Relaxed structures: TaTi3Si4

Biaxial strain was applied to TaTi3Si4 in the (001) plane. Positive strain is tensile. Indices refer to the conventional cell of the ordered crystal (Pmmm). The atoms and the rest of the lattice relaxed, so that the only stress is the imposed one.

TaTi3Si4 (Pmmm), relaxed in optB86b-vdW (VASP):
{"group": "Pmmm", "cell": {"a": 3.579, "b": 4.384, "c": 7.556}, "sites": [["Si", "2r", 0, 0.5, 0.2451], ["Si", "2s", 0.5, 0, 0.2494], ["Ta", "1h", 0.5, 0.5, 0.5], ["Ti", "1a", 0, 0, 0], ["Ti", "1c", 0, 0, 0.5], ["Ti", "1f", 0.5, 0.5, 0]]}

TaTi3Si4 (Pmmm), +1.5% biaxial strain in the (001) plane, relaxed in r2SCAN (VASP):
{"group": "Pmmm", "cell": {"a": 3.633, "b": 4.442, "c": 7.442}, "sites": [["Si", "2r", 0, 0.5, 0.2458], ["Si", "2s", 0.5, 0, 0.2498], ["Ta", "1h", 0.5, 0.5, 0.5], ["Ti", "1a", 0, 0, 0], ["Ti", "1c", 0, 0, 0.5], ["Ti", "1f", 0.5, 0.5, 0]]}

TaTi3Si4 (Pmmm), +1.5% biaxial strain in the (001) plane, relaxed in PBEsol (Quantum ESPRESSO):
{"group": "Pmmm", "cell": {"a": 3.607, "b": 4.38, "c": 7.438}, "sites": [["Si", "2r", 0, 0.5, 0.2451], ["Si", "2s", 0.5, 0, 0.2495], ["Ta", "1h", 0.5, 0.5, 0.5], ["Ti", "1a", 0, 0, 0], ["Ti", "1c", 0, 0, 0.5], ["Ti", "1f", 0.5, 0.5, 0]]}

TaTi3Si4 (Pmmm), +3% biaxial strain in the (001) plane, relaxed in r2SCAN (VASP):
{"group": "Pmmm", "cell": {"a": 3.687, "b": 4.508, "c": 7.327}, "sites": [["Si", "2r", 0, 0.5, 0.2457], ["Si", "2s", 0.5, 0, 0.2499], ["Ta", "1h", 0.5, 0.5, 0.5], ["Ti", "1a", 0, 0, 0], ["Ti", "1c", 0, 0, 0.5], ["Ti", "1f", 0.5, 0.5, 0]]}

TaTi3Si4 (Pmmm), +3% biaxial strain in the (001) plane, relaxed in PBEsol (Quantum ESPRESSO):
{"group": "Pmmm", "cell": {"a": 3.66, "b": 4.445, "c": 7.326}, "sites": [["Si", "2r", 0, 0.5, 0.2451], ["Si", "2s", 0.5, 0, 0.2497], ["Ta", "1h", 0.5, 0.5, 0.5], ["Ti", "1a", 0, 0, 0], ["Ti", "1c", 0, 0, 0.5], ["Ti", "1f", 0.5, 0.5, 0]]}

TaTi3Si4 (Pmmm), +4.5% biaxial strain in the (001) plane, relaxed in r2SCAN (VASP):
{"group": "Pmmm", "cell": {"a": 3.741, "b": 4.573, "c": 7.224}, "sites": [["Si", "2r", 0, 0.5, 0.2457], ["Si", "2s", 0.5, 0, 0.2501], ["Ta", "1h", 0.5, 0.5, 0.5], ["Ti", "1a", 0, 0, 0], ["Ti", "1c", 0, 0, 0.5], ["Ti", "1f", 0.5, 0.5, 0]]}

TaTi3Si4 (Pmmm), +4.5% biaxial strain in the (001) plane, relaxed in PBEsol (Quantum ESPRESSO):
{"group": "Pmmm", "cell": {"a": 3.714, "b": 4.51, "c": 7.213}, "sites": [["Si", "2r", 0, 0.5, 0.245], ["Si", "2s", 0.5, 0, 0.2498], ["Ta", "1h", 0.5, 0.5, 0.5], ["Ti", "1a", 0, 0, 0], ["Ti", "1c", 0, 0, 0.5], ["Ti", "1f", 0.5, 0.5, 0]]}

TaTi3Si4 (Pmmm), +4.5% biaxial strain in the (001) plane, relaxed in optB86b-vdW (VASP):
{"group": "Pmmm", "cell": {"a": 3.74, "b": 4.58, "c": 7.222}, "sites": [["Si", "2r", 0, 0.5, 0.2449], ["Si", "2s", 0.5, 0, 0.2499], ["Ta", "1h", 0.5, 0.5, 0.5], ["Ti", "1a", 0, 0, 0], ["Ti", "1c", 0, 0, 0.5], ["Ti", "1f", 0.5, 0.5, 0]]}

TaTi3Si4 (Pmmm), +4.5% biaxial strain in the (001) plane, other dimensions held, relaxed in r2SCAN (VASP):
{"group": "Pmmm", "cell": {"a": 3.741, "b": 4.573, "c": 7.551}, "sites": [["Si", "2r", 0, 0.5, 0.2472], ["Si", "2s", 0.5, 0, 0.2507], ["Ta", "1h", 0.5, 0.5, 0.5], ["Ti", "1a", 0, 0, 0], ["Ti", "1c", 0, 0, 0.5], ["Ti", "1f", 0.5, 0.5, 0]]}

TaTi3Si4 (Pmmm), +4.5% biaxial strain in the (001) plane, other dimensions held, relaxed in PBEsol (Quantum ESPRESSO):
{"group": "Pmmm", "cell": {"a": 3.714, "b": 4.51, "c": 7.554}, "sites": [["Si", "2r", 0, 0.5, 0.2465], ["Si", "2s", 0.5, 0, 0.2505], ["Ta", "1h", 0.5, 0.5, 0.5], ["Ti", "1a", 0, 0, 0], ["Ti", "1c", 0, 0, 0.5], ["Ti", "1f", 0.5, 0.5, 0]]}
